Relaxed structures: ZnTe

In ZnTe, one Zn atom in 16 was replaced by Li, Ag or In. All runs used one cell of 32 atoms, in which the atoms and the lattice relaxed.

Li substituting for Zn in ZnTe (F-43m), 1 in 16, relaxed in PBE (Quantum ESPRESSO):
{"group": "I-43m", "cell": {"a": 12.354}, "sites": [["Li", "2a", 0, 0, 0], ["Te", "8c", 0.1257, 0.1257, 0.8743], ["Te", "24g", 0.1242, 0.1242, 0.374], ["Zn", "6b", 0, 0, 0.5], ["Zn", "24g", 0.0032, 0.2497, 0.7503]]}

Ag substituting for Zn in ZnTe (F-43m), 1 in 16, relaxed in PBE (Quantum ESPRESSO):
{"group": "I-43m", "cell": {"a": 12.375}, "sites": [["Ag", "2a", 0, 0, 0], ["Te", "8c", 0.1287, 0.1287, 0.8713], ["Te", "24g", 0.124, 0.124, 0.374], ["Zn", "6b", 0, 0, 0.5], ["Zn", "24g", 0.0019, 0.2507, 0.7493]]}

In substituting for Zn in ZnTe (F-43m), 1 in 16, relaxed in PBE (Quantum ESPRESSO):
{"group": "I-43m", "cell": {"a": 12.466}, "sites": [["In", "2a", 0, 0, 0], ["Te", "8c", 0.1362, 0.1362, 0.8638], ["Te", "24g", 0.1235, 0.1235, 0.3745], ["Zn", "6b", 0, 0, 0.5], ["Zn", "24g", 0.0007, 0.2535, 0.2535]]}
